Trigonal Y2PTe from first principles

The starting structure is a calculated one from the Alexandria database (agm003165757).

Method
Structure relaxed by r2SCAN in our DFT code. Relaxed separately: PBEsol (our DFT code), the machine-learned potential MACE-MPA-0 and the hybrid HSE06 (our DFT code).

Computing times, on virtual CPUs of a shared AMD EPYC server
Method | k-points | One run
r2SCAN (our DFT code) | 10×10×10 | 71 s on 1 CPU
r2SCAN (VASP) | 10×10×10 | not given
PBEsol (our DFT code) | 10×10×10 | 49 s on 1 CPU
MS-PBEl (VASP) | 10×10×10 | not given
r2SCAN+SOC (our DFT code) | 10×10×10 | 83 s on 2 CPUs
HSE06 (our DFT code) | 10×10×10 | 59 s on 8 CPUs
MACE-MPA-0 | n/a | under 1 s on 1 CPU
One run is the wall time to compute the 4-atom cell from scratch, at fixed geometry with those k-points, plus any analysis of its bands, orbitals and charges, which differs between methods.

The formation energy's elemental references include orthorhombic P. HSE06 tends to make a metal's bands too wide and its moments too large, so a GGA is often nearer to measurement. The density of states is a broadened average over interpolated bands, and can be 20% or more from the value at the Fermi level itself. The k-mesh alone can make changes of about 3% in the density of states, so its trend here is hardly resolved.

Structure
The crystal is trigonal (R3m). Its primitive cell in POSCAR format:
Y2PTe
1.0
-2.0404 3.5341 0
2.0404 3.5341 0
-2.0404 -1.178 -7.2331
P Y Te
1 2 1
Direct
0.405 0.1901 0.7851
0.9998 0.0004 0.0005
0.8059 0.3882 0.5822
0.2356 0.5288 0.2932

Stability
At 0 K, PBEsol finds no imaginary vibration at the zone centre.

Properties
Property | Method and value
Formation energy (eV/atom) | r2SCAN gives −1.783, PBEsol gives −1.609, MACE-MPA-0 gives −1.569, HSE06 gives −1.773
Bulk modulus (GPa) | PBEsol gives 79, MACE-MPA-0 gives 72, HSE06 gives 77
Density of states within 0.4 eV of E_F (states/eV per atom) | r2SCAN gives 0.42, PBEsol gives 0.42, HSE06 gives 0.38
Shear modulus (GPa) | PBEsol gives 50, MACE-MPA-0 gives 47, HSE06 gives 51